Relaxed structures: Kr

Hydrostatic pressure was applied to Kr. The atoms and the lattice relaxed at each pressure.

Kr (Fm-3m), at 2 GPa, relaxed in HSE06+D3 (VASP):
{"group": "Fm-3m", "cell": {"a": 5.338}, "sites": [["Kr", "4a", 0, 0, 0]]}

Kr (Fm-3m), at 2 GPa, relaxed in rVV10 (VASP):
{"group": "Fm-3m", "cell": {"a": 5.19}, "sites": [["Kr", "4a", 0, 0, 0]]}

Kr (Fm-3m), at 2 GPa, relaxed in r2SCAN+D3(BJ) (our DFT code):
{"group": "Fm-3m", "cell": {"a": 5.234}, "sites": [["Kr", "4a", 0, 0, 0]]}

Kr (Fm-3m), at 2 GPa, relaxed in LDA (Quantum ESPRESSO):
{"group": "Fm-3m", "cell": {"a": 5.04}, "sites": [["Kr", "4a", 0, 0, 0]]}

Kr (Fm-3m), at 4 GPa, relaxed in HSE06+D3 (VASP):
{"group": "Fm-3m", "cell": {"a": 5.116}, "sites": [["Kr", "4a", 0, 0, 0]]}

Kr (Fm-3m), at 4 GPa, relaxed in rVV10 (VASP):
{"group": "Fm-3m", "cell": {"a": 5.034}, "sites": [["Kr", "4a", 0, 0, 0]]}

Kr (Fm-3m), at 4 GPa, relaxed in r2SCAN+D3(BJ) (our DFT code):
{"group": "Fm-3m", "cell": {"a": 5.054}, "sites": [["Kr", "4a", 0, 0, 0]]}

Kr (Fm-3m), at 4 GPa, relaxed in LDA (Quantum ESPRESSO):
{"group": "Fm-3m", "cell": {"a": 4.9}, "sites": [["Kr", "4a", 0, 0, 0]]}

Kr (Fm-3m), at 6 GPa, relaxed in HSE06+D3 (VASP):
{"group": "Fm-3m", "cell": {"a": 4.979}, "sites": [["Kr", "4a", 0, 0, 0]]}

Kr (Fm-3m), at 6 GPa, relaxed in rVV10 (VASP):
{"group": "Fm-3m", "cell": {"a": 4.928}, "sites": [["Kr", "4a", 0, 0, 0]]}

Kr (Fm-3m), at 6 GPa, relaxed in r2SCAN+D3(BJ) (our DFT code):
{"group": "Fm-3m", "cell": {"a": 4.937}, "sites": [["Kr", "4a", 0, 0, 0]]}

Kr (Fm-3m), at 6 GPa, relaxed in LDA (Quantum ESPRESSO):
{"group": "Fm-3m", "cell": {"a": 4.803}, "sites": [["Kr", "4a", 0, 0, 0]]}

Kr (Fm-3m), at 8 GPa, relaxed in HSE06+D3 (VASP):
{"group": "Fm-3m", "cell": {"a": 4.879}, "sites": [["Kr", "4a", 0, 0, 0]]}

Kr (Fm-3m), at 8 GPa, relaxed in rVV10 (VASP):
{"group": "Fm-3m", "cell": {"a": 4.848}, "sites": [["Kr", "4a", 0, 0, 0]]}

Kr (Fm-3m), at 8 GPa, relaxed in r2SCAN+D3(BJ) (our DFT code):
{"group": "Fm-3m", "cell": {"a": 4.849}, "sites": [["Kr", "4a", 0, 0, 0]]}

Kr (Fm-3m), at 8 GPa, relaxed in LDA (Quantum ESPRESSO):
{"group": "Fm-3m", "cell": {"a": 4.728}, "sites": [["Kr", "4a", 0, 0, 0]]}
